Relaxed structures: Y8Sb3PTe4

In Y8Sb3PTe4, one Sb atom in 6 was replaced by Pb or Bi. All runs used one cell of 32 atoms, in which the atoms and the lattice relaxed.

Pb substituting for Sb in Y8Sb3PTe4 (R-3m), 1 in 6, relaxed in r2SCAN:
{"group": "C2/m", "cell": {"a": 15.003, "b": 8.659, "c": 15.104, "beta": 109.33}, "sites": [["P", "2b", 0, 0.5, 0], ["P", "2c", 0, 0, 0.5], ["Pb", "2a", 0, 0, 0], ["Sb", "2d", 0, 0.5, 0.5], ["Sb", "4e", 0.25, 0.25, 0], ["Sb", "4f", 0.25, 0.25, 0.5], ["Te", "4i", 0.2492, 0.5, 0.7491], ["Te", "4i", 0.25, 0, 0.75], ["Te", "8j", 0.0001, 0.2506, 0.2504], ["Y", "4i", 0.1198, 0, 0.387], ["Y", "4i", 0.1203, 0.5, 0.887], ["Y", "4i", 0.1264, 0, 0.8806], ["Y", "4i", 0.127, 0.5, 0.3813], ["Y", "8j", 0.1164, 0.2364, 0.6129], ["Y", "8j", 0.1171, 0.2611, 0.1138]]}

Pb substituting for Sb in Y8Sb3PTe4 (R-3m), 1 in 6, relaxed in PBEsol:
{"group": "C2/m", "cell": {"a": 14.8, "b": 8.543, "c": 14.872, "beta": 109.37}, "sites": [["P", "2b", 0, 0.5, 0], ["P", "2c", 0, 0, 0.5], ["Pb", "2a", 0, 0, 0], ["Sb", "2d", 0, 0.5, 0.5], ["Sb", "4e", 0.25, 0.25, 0], ["Sb", "4f", 0.25, 0.25, 0.5], ["Te", "4i", 0.2493, 0.5, 0.7492], ["Te", "4i", 0.25, 0, 0.7498], ["Te", "8j", 0, 0.2505, 0.2503], ["Y", "4i", 0.1192, 0, 0.3861], ["Y", "4i", 0.1198, 0.5, 0.8862], ["Y", "4i", 0.1265, 0, 0.8792], ["Y", "4i", 0.1265, 0.5, 0.38], ["Y", "8j", 0.1165, 0.2362, 0.6138], ["Y", "8j", 0.1175, 0.2625, 0.1148]]}

Bi substituting for Sb in Y8Sb3PTe4 (R-3m), 1 in 6, relaxed in r2SCAN:
{"group": "C2/m", "cell": {"a": 14.995, "b": 8.669, "c": 15.104, "beta": 109.37}, "sites": [["Bi", "2a", 0, 0, 0], ["P", "2b", 0, 0.5, 0], ["P", "2c", 0, 0, 0.5], ["Sb", "2d", 0, 0.5, 0.5], ["Sb", "4e", 0.25, 0.25, 0], ["Sb", "4f", 0.25, 0.25, 0.5], ["Te", "4i", 0.2495, 0, 0.7482], ["Te", "4i", 0.2499, 0, 0.25], ["Te", "8j", 0, 0.2499, 0.75], ["Y", "4i", 0.1198, 0, 0.3873], ["Y", "4i", 0.1198, 0.5, 0.8873], ["Y", "4i", 0.1268, 0.5, 0.3814], ["Y", "4i", 0.129, 0, 0.8795], ["Y", "8j", 0.116, 0.2363, 0.6125], ["Y", "8j", 0.1176, 0.2678, 0.114]]}

Bi substituting for Sb in Y8Sb3PTe4 (R-3m), 1 in 6, relaxed in PBEsol:
{"group": "C2/m", "cell": {"a": 14.793, "b": 8.556, "c": 14.871, "beta": 109.42}, "sites": [["Bi", "2a", 0, 0, 0], ["P", "2b", 0, 0.5, 0], ["P", "2c", 0, 0, 0.5], ["Sb", "2d", 0, 0.5, 0.5], ["Sb", "4e", 0.25, 0.25, 0], ["Sb", "4f", 0.25, 0.25, 0.5], ["Te", "4i", 0.2494, 0, 0.7479], ["Te", "4i", 0.2498, 0, 0.25], ["Te", "8j", 0, 0.2499, 0.75], ["Y", "4i", 0.1192, 0.5, 0.8863], ["Y", "4i", 0.1192, 0, 0.3864], ["Y", "4i", 0.1263, 0.5, 0.3802], ["Y", "4i", 0.1286, 0, 0.8781], ["Y", "8j", 0.1162, 0.236, 0.6134], ["Y", "8j", 0.1178, 0.2682, 0.115]]}
